Computed properties of MnFe3Pd2Co2 (P4mm)

This crystal was built from MnFe3Pd2Ni2 (P4mm; itself made from NiFe by substitution) by replacing Ni by Co.

PBE: plane-wave DFT (VASP), gave the structure
PET-OMat-S: machine-learned potential, relaxed for itself

Computing times, on virtual CPUs of a shared server
Method | k-points | Work | Runs | Total CPU time
PBE (VASP) | 13×13×3 | 4 cells of 8 atoms, relaxed | 27 | 4.6 h
PET-OMat-S | n/a | 4 cells of 8 atoms, relaxed, some with phonons and elastic constants | 166 | 0.8 min
This crystal was computed as one of a series. A total includes any relaxation, mostly from another method's geometry, and further runs for band edges, spin states, other properties or references, whose cells and meshes can differ.

The formation energy's elemental references include antiferromagnetic fcc Mn. The density of states is a broadened average over interpolated bands, and can be 20% or more from the value at the Fermi level itself. Bulk MnFe3Pd2Co2 was computed with parallel spins. At its relaxed geometry under PBE, the lower of two antiparallel starts ends within 15 meV per magnetic atom, so the true order is left open.

Property | PBE | PET-OMat-S
Formation energy (eV/atom) | −0.049 | −0.049
Spin moment per atom (μB) | 2.05 | n/a
Volume per atom (Å³) | 12.92 | 12.90
Bulk modulus (GPa) | n/a | 163
Density of states at E_F (states/eV per atom) | 0.60 | n/a

It has no band gap in PBE.

At 0 K, PET-OMat-S finds no imaginary vibration in a supercell of 32 atoms.

The crystal is tetragonal (P4mm). Its primitive cell in extended XYZ format, in Å:
8
Lattice="2.8107 0 0 0 2.8107 0 0 0 13.0836" pbc="T T T"
Mn 0 0 0.341
Fe 0 0 3.287
Fe 0 0 6.18
Fe 0 0 9.794
Co 1.405 1.405 1.883
Co 1.405 1.405 4.736
Pd 1.405 1.405 7.969
Pd 1.405 1.405 11.602